Tetragonal Cs2SrCdBi2 from first principles

Cs2SrCdBi2 was derived from Cs2SrMgBi2 (P-4m2) by replacing Mg by Cd.

Our DFT code relaxed the cell in r2SCAN, with our DFT code's soft PAW datasets, plane waves to 500 eV, Gaussian smearing of 0.1 eV. A copy was also relaxed with the hybrid HSE06 (our DFT code), PBEsol (our DFT code) and the machine-learned potential SevenNet-l3i5.

Computing times, on virtual CPUs of a shared AMD EPYC server
Method | k-points | One run
r2SCAN (our DFT code) | 7×7×4 | 76 s on 1 CPU
r2SCAN (VASP) | 7×7×4 | not given
PBEsol (our DFT code) | 7×7×4 | 49 s on 1 CPU
TASK (VASP) | 7×7×4 | not given
LAK (VASP) | 7×7×4 | not given
HSE12 (our DFT code) | 7×7×4 | 2 min on 6 CPUs
HSE06 (our DFT code) | 7×7×4 | 1.9 min on 6 CPUs
SevenNet-l3i5 | n/a | under 1 s on 1 CPU
One run is the wall time to compute the 6-atom cell from scratch, at fixed geometry with those k-points, plus any analysis of its bands, orbitals and charges, which differs between methods.

Spin-orbit coupling is left out of the properties listed below, though the crystal holds Bi.

The crystal is tetragonal (P-4m2). Its primitive cell in extended XYZ format, in Å:
6
Lattice="5.3464 0 0 0 5.3464 0 0 0 9.2145" pbc="T T T"
Cd 2.673 2.673 0
Sr 0 0 0
Cs 0 2.673 3.261
Cs 2.673 0 5.954
Bi 0 2.673 7.367
Bi 2.673 0 1.847

Band gap (eV): r2SCAN gives 0.54, HSE06 gives 0.66, PBEsol gives 0.27
Formation energy (eV/atom): r2SCAN gives −0.702, HSE06 gives −0.639, PBEsol gives −0.566, SevenNet-l3i5 gives −0.566
Volume per atom (Å³): r2SCAN gives 43.90, HSE06 gives 44.09, PBEsol gives 41.78, SevenNet-l3i5 gives 44.68
Bulk modulus (GPa): HSE06 gives 16, PBEsol gives 17, SevenNet-l3i5 gives 9
Harmonic-mean electron mass (m_e): r2SCAN gives 0.107, HSE06 gives 0.101
Harmonic-mean hole mass (m_e): r2SCAN gives 0.60, HSE06 gives 0.53
Shear modulus (GPa): HSE06 gives 9, PBEsol gives 8, SevenNet-l3i5 gives 4
Debye temperature from elasticity (K): HSE06 gives 116, PBEsol gives 115, SevenNet-l3i5 gives 75

In r2SCAN the gap is indirect; the valence edge is mainly Bi p. TASK in the program VASP disagrees on the band gap, giving 1.23 eV.

At 0 K, r2SCAN finds no imaginary vibration at the zone centre.